ZrTa2Hf3 (P4/mmm)

This crystal was built from ZrTa2Nb3 (P4/mmm) by replacing Nb by Hf.

Method
r2SCAN: meta-GGA DFT (our DFT code), gave the structure
HSE06: hybrid DFT (our DFT code), relaxed for itself

Computing times, on virtual CPUs of a shared AMD EPYC server
Method | k-points | One run
r2SCAN (our DFT code) | 12×12×4 | 74 s on 1 CPU
MS1 (VASP) | 12×12×4 | not given
revTPSS (VASP) | 12×12×4 | not given
HSE03 (our DFT code) | 10×10×3 | 40 s on 6 CPUs
HSE06 (our DFT code) | 10×10×3 | 44 s on 6 CPUs
One run is the wall time to compute the 6-atom cell from scratch, at fixed geometry with those k-points, plus any analysis of its bands, orbitals and charges, which differs between methods.

A machine-learned potential finds that this structure, once disturbed, distorts and gains at least 28 meV per atom. The plasma energy is the unscreened one, from the bands' slopes on the Fermi surface, which was sampled on a fine grid of its own, and not on the k-mesh. It is not the plasmon's energy, which is shifted by transitions between bands. Among metals that have been measured, Drude fits to optical data mostly come within 10% of such values for simple and noble metals. They are up to about 40% lower for transition metals and their compounds, and lower still for strongly correlated ones. The mean over directions is a root mean square, and can be far from the value in any one direction: here the values in the basal plane and along c differ by a factor of up to 1.8. Spin-orbit coupling can matter with Hf and Ta: in tests on metals with 5d elements, it lowered the plasma energy by 5% typically and 17% at most. The product ρλ of resistivity and mean free path follows from the Fermi surface alone, which was sampled on a fine grid of its own, and not on the k-mesh. It assumes one mean free path λ for all electrons, and gives neither ρ nor λ by itself. The smaller it is, the less resistivity a thin film's or wire's surfaces add. As a guide to real films it is rough: among metals that have been measured, fits to resistivity against thickness match it for some, and are larger for most, at times tenfold. The mean over directions is a harmonic one, and can be far from the value in any one direction: here the values in the basal plane and along c differ by a factor of up to 3.3. Spin-orbit coupling can matter with Hf and Ta: in tests on W and Pt, it raised ρλ by 10 to 25%. HSE06 tends to make a metal's bands too wide and its moments too large, so a GGA is often nearer to measurement.

Properties
Formation energy (eV/atom): r2SCAN gives 0.186, HSE06 gives 0.239
Volume per atom (Å³): r2SCAN gives 20.88, HSE06 gives 21.15
Drude plasma energy (mean over directions), in eV: r2SCAN gives 5.70
Resistivity times mean free path, ρλ (mean over directions), in 10⁻¹⁶ Ω m²: r2SCAN gives 6.30

It has no band gap in r2SCAN, and the states at the Fermi level are mainly Hf d and Ta d. It has none in HSE03 or HSE06 either.

Stability
At 0 K, PBEsol in our DFT code finds no imaginary vibration at the zone centre. In r2SCAN it is unstable against its elements.

Structure
The crystal is tetragonal (P4/mmm). Its primitive cell in extended XYZ format, in Å:
6
Lattice="3.4273 0 0 0 3.4273 0 0 0 10.6639" pbc="T T T"
Zr 0 0 0
Hf 1.714 1.714 5.332
Hf 1.714 1.714 2.007
Hf 1.714 1.714 8.657
Ta 0 0 3.68
Ta 0 0 6.984